Relaxed structures: BaCaSe2

In BaCaSe2, every Ca atom was replaced by Mg, Cd or Pb. Each began in the structure of BaCaSe2, and the atoms and the lattice relaxed within its symmetry.

BaCaSe2 (P63/mmc), relaxed in HSE06 (our DFT code):
{"group": "P6_3/mmc", "cell": {"a": 4.384, "c": 14.827}, "sites": [["Ba", "2c", "1/3", "2/3", 0.25], ["Ca", "2a", 0, 0, 0], ["Se", "4f", "1/3", "2/3", 0.6115]]}

BaCaSe2 (P63/mmc), relaxed in SG4 (VASP):
{"group": "P6_3/mmc", "cell": {"a": 4.325, "c": 14.641}, "sites": [["Ba", "2c", "1/3", "2/3", 0.25], ["Ca", "2a", 0, 0, 0], ["Se", "4f", "1/3", "2/3", 0.6114]]}

BaCaSe2 (P63/mmc), relaxed in SCAN (VASP):
{"group": "P6_3/mmc", "cell": {"a": 4.377, "c": 14.828}, "sites": [["Ba", "2c", "1/3", "2/3", 0.25], ["Ca", "2a", 0, 0, 0], ["Se", "4f", "1/3", "2/3", 0.6109]]}

BaCaSe2 (P63/mmc), relaxed in HSE12+SOC (our DFT code):
{"group": "P6_3/mmc", "cell": {"a": 4.382, "c": 14.822}, "sites": [["Ba", "2c", "1/3", "2/3", 0.25], ["Ca", "2a", 0, 0, 0], ["Se", "4f", "1/3", "2/3", 0.6115]]}

BaCaSe2 (P63/mmc), relaxed in LDA (SIESTA):
{"group": "P6_3/mmc", "cell": {"a": 4.297, "c": 14.531}, "sites": [["Ba", "2c", "1/3", "2/3", 0.25], ["Ca", "2a", 0, 0, 0], ["Se", "4f", "1/3", "2/3", 0.6106]]}

BaMgSe2 (P63/mmc), relaxed in PBEsol (our DFT code):
{"group": "P6_3/mmc", "cell": {"a": 4.183, "c": 14.079}, "sites": [["Ba", "2c", "1/3", "2/3", 0.25], ["Mg", "2a", 0, 0, 0], ["Se", "4f", "1/3", "2/3", 0.6023]]}

BaMgSe2 (P63/mmc), relaxed in r2SCAN (our DFT code):
{"group": "P6_3/mmc", "cell": {"a": 4.22, "c": 14.287}, "sites": [["Ba", "2c", "1/3", "2/3", 0.25], ["Mg", "2a", 0, 0, 0], ["Se", "4f", "1/3", "2/3", 0.6018]]}

BaMgSe2 (P63/mmc), relaxed in SG4 (VASP):
{"group": "P6_3/mmc", "cell": {"a": 4.173, "c": 14.047}, "sites": [["Ba", "2c", "1/3", "2/3", 0.25], ["Mg", "2a", 0, 0, 0], ["Se", "4f", "1/3", "2/3", 0.6019]]}

BaMgSe2 (P63/mmc), relaxed in SCAN (VASP):
{"group": "P6_3/mmc", "cell": {"a": 4.21, "c": 14.253}, "sites": [["Ba", "2c", "1/3", "2/3", 0.25], ["Mg", "2a", 0, 0, 0], ["Se", "4f", "1/3", "2/3", 0.6015]]}

BaMgSe2 (P63/mmc), relaxed in HSE12+SOC (our DFT code):
{"group": "P6_3/mmc", "cell": {"a": 4.214, "c": 14.215}, "sites": [["Ba", "2c", "1/3", "2/3", 0.25], ["Mg", "2a", 0, 0, 0], ["Se", "4f", "1/3", "2/3", 0.6019]]}

BaCdSe2 (P63/mmc), relaxed in PBEsol (our DFT code):
{"group": "P6_3/mmc", "cell": {"a": 4.277, "c": 14.01}, "sites": [["Ba", "2c", "1/3", "2/3", 0.25], ["Cd", "2a", 0, 0, 0], ["Se", "4f", "1/3", "2/3", 0.6046]]}

BaCdSe2 (P63/mmc), relaxed in r2SCAN (our DFT code):
{"group": "P6_3/mmc", "cell": {"a": 4.322, "c": 14.283}, "sites": [["Ba", "2c", "1/3", "2/3", 0.25], ["Cd", "2a", 0, 0, 0], ["Se", "4f", "1/3", "2/3", 0.6049]]}

BaCdSe2 (P63/mmc), relaxed in SG4 (VASP):
{"group": "P6_3/mmc", "cell": {"a": 4.276, "c": 13.989}, "sites": [["Ba", "2c", "1/3", "2/3", 0.25], ["Cd", "2a", 0, 0, 0], ["Se", "4f", "1/3", "2/3", 0.6046]]}

BaCdSe2 (P63/mmc), relaxed in SCAN (VASP):
{"group": "P6_3/mmc", "cell": {"a": 4.324, "c": 14.228}, "sites": [["Ba", "2c", "1/3", "2/3", 0.25], ["Cd", "2a", 0, 0, 0], ["Se", "4f", "1/3", "2/3", 0.6049]]}

BaCdSe2 (P63/mmc), relaxed in HSE12+SOC (our DFT code):
{"group": "P6_3/mmc", "cell": {"a": 4.314, "c": 14.23}, "sites": [["Ba", "2c", "1/3", "2/3", 0.25], ["Cd", "2a", 0, 0, 0], ["Se", "4f", "1/3", "2/3", 0.605]]}

BaPbSe2 (P63/mmc), relaxed in PBEsol (our DFT code):
{"group": "P6_3/mmc", "cell": {"a": 4.408, "c": 14.992}, "sites": [["Ba", "2c", "1/3", "2/3", 0.25], ["Pb", "2a", 0, 0, 0], ["Se", "4f", "1/3", "2/3", 0.6174]]}

BaPbSe2 (P63/mmc), relaxed in r2SCAN (our DFT code):
{"group": "P6_3/mmc", "cell": {"a": 4.472, "c": 15.189}, "sites": [["Ba", "2c", "1/3", "2/3", 0.25], ["Pb", "2a", 0, 0, 0], ["Se", "4f", "1/3", "2/3", 0.6169]]}

BaPbSe2 (P63/mmc), relaxed in SG4 (VASP):
{"group": "P6_3/mmc", "cell": {"a": 4.399, "c": 14.983}, "sites": [["Ba", "2c", "1/3", "2/3", 0.25], ["Pb", "2a", 0, 0, 0], ["Se", "4f", "1/3", "2/3", 0.6173]]}

BaPbSe2 (P63/mmc), relaxed in SCAN (VASP):
{"group": "P6_3/mmc", "cell": {"a": 4.459, "c": 15.132}, "sites": [["Ba", "2c", "1/3", "2/3", 0.25], ["Pb", "2a", 0, 0, 0], ["Se", "4f", "1/3", "2/3", 0.6165]]}

BaPbSe2 (P63/mmc), relaxed in HSE12+SOC (our DFT code):
{"group": "P6_3/mmc", "cell": {"a": 4.461, "c": 15.135}, "sites": [["Ba", "2c", "1/3", "2/3", 0.25], ["Pb", "2a", 0, 0, 0], ["Se", "4f", "1/3", "2/3", 0.6169]]}

BaPbSe2 (P63/mmc), relaxed in LDA (SIESTA):
{"group": "P6_3/mmc", "cell": {"a": 4.391, "c": 14.925}, "sites": [["Ba", "2c", "1/3", "2/3", 0.25], ["Pb", "2a", 0, 0, 0], ["Se", "4f", "1/3", "2/3", 0.6176]]}

BaPbSe2 (P63/mmc), held on the lattice of BaCaSe2, relaxed in HSE06 (our DFT code):
{"group": "P6_3/mmc", "cell": {"a": 4.384, "c": 14.826}, "sites": [["Ba", "2c", "1/3", "2/3", 0.25], ["Pb", "2a", 0, 0, 0], ["Se", "4f", "1/3", "2/3", 0.6171]]}

BaPbSe2 (P63/mmc), held on the lattice of BaCaSe2, relaxed in PBEsol (our DFT code):
{"group": "P6_3/mmc", "cell": {"a": 4.326, "c": 14.638}, "sites": [["Ba", "2c", "1/3", "2/3", 0.25], ["Pb", "2a", 0, 0, 0], ["Se", "4f", "1/3", "2/3", 0.6174]]}

BaPbSe2 (P63/mmc), held on the lattice of BaCaSe2, relaxed in r2SCAN (our DFT code):
{"group": "P6_3/mmc", "cell": {"a": 4.383, "c": 14.854}, "sites": [["Ba", "2c", "1/3", "2/3", 0.25], ["Pb", "2a", 0, 0, 0], ["Se", "4f", "1/3", "2/3", 0.6169]]}

BaPbSe2 (P63/mmc), held on the lattice of BaCaSe2, relaxed in SG4 (VASP):
{"group": "P6_3/mmc", "cell": {"a": 4.325, "c": 14.641}, "sites": [["Ba", "2c", "1/3", "2/3", 0.25], ["Pb", "2a", 0, 0, 0], ["Se", "4f", "1/3", "2/3", 0.6173]]}

BaPbSe2 (P63/mmc), held on the lattice of BaCaSe2, relaxed in SCAN (VASP):
{"group": "P6_3/mmc", "cell": {"a": 4.377, "c": 14.828}, "sites": [["Ba", "2c", "1/3", "2/3", 0.25], ["Pb", "2a", 0, 0, 0], ["Se", "4f", "1/3", "2/3", 0.6167]]}

BaPbSe2 (P63/mmc), held on the lattice of BaCaSe2, relaxed in HSE12+SOC (our DFT code):
{"group": "P6_3/mmc", "cell": {"a": 4.381, "c": 14.822}, "sites": [["Ba", "2c", "1/3", "2/3", 0.25], ["Pb", "2a", 0, 0, 0], ["Se", "4f", "1/3", "2/3", 0.6169]]}
